Relaxed structures: Fe

Films of Fe with (111) faces were cut to different thicknesses. Each has the bulk's composition, and bare surfaces. The in-plane lattice was held at the bulk's, and all atoms relaxed.

The (111) surface of Fe (Im-3m), 6.5 Å film, spin-polarized, relaxed in PBE (GPAW):
8
Lattice="4.0166 0 0 -2.0083 3.4785 0 0 0 18.7179" pbc="T T F"
Fe 2.008 1.159 6.547
Fe 0 2.319 7.349
Fe 0 0 8.007
Fe 2.008 1.159 8.941
Fe 0 2.319 9.777
Fe 0 0 10.711
Fe 2.008 1.159 11.369
Fe 0 2.319 12.171

The (111) surface of Fe (Im-3m), 8.2 Å film, spin-polarized, relaxed in PBE (GPAW):
10
Lattice="4.0166 0 0 -2.0083 3.4785 0 0 0 20.3516" pbc="T T F"
Fe 2.008 1.159 6.576
Fe 0 2.319 7.347
Fe 0 0 8.027
Fe 2.008 1.159 8.942
Fe 0 2.319 9.769
Fe 0 0 10.583
Fe 2.008 1.159 11.41
Fe 0 2.319 12.325
Fe 0 0 13.004
Fe 2.008 1.159 13.775

The (111) surface of Fe (Im-3m), 9.8 Å film, spin-polarized, relaxed in PBE (GPAW):
12
Lattice="4.0166 0 0 -2.0083 3.4785 0 0 0 21.9853" pbc="T T F"
Fe 2.008 1.159 6.561
Fe 0 2.319 7.359
Fe 0 0 8.03
Fe 2.008 1.159 8.94
Fe 0 2.319 9.761
Fe 0 0 10.579
Fe 2.008 1.159 11.406
Fe 0 2.319 12.224
Fe 0 0 13.045
Fe 2.008 1.159 13.956
Fe 0 2.319 14.626
Fe 0 0 15.425
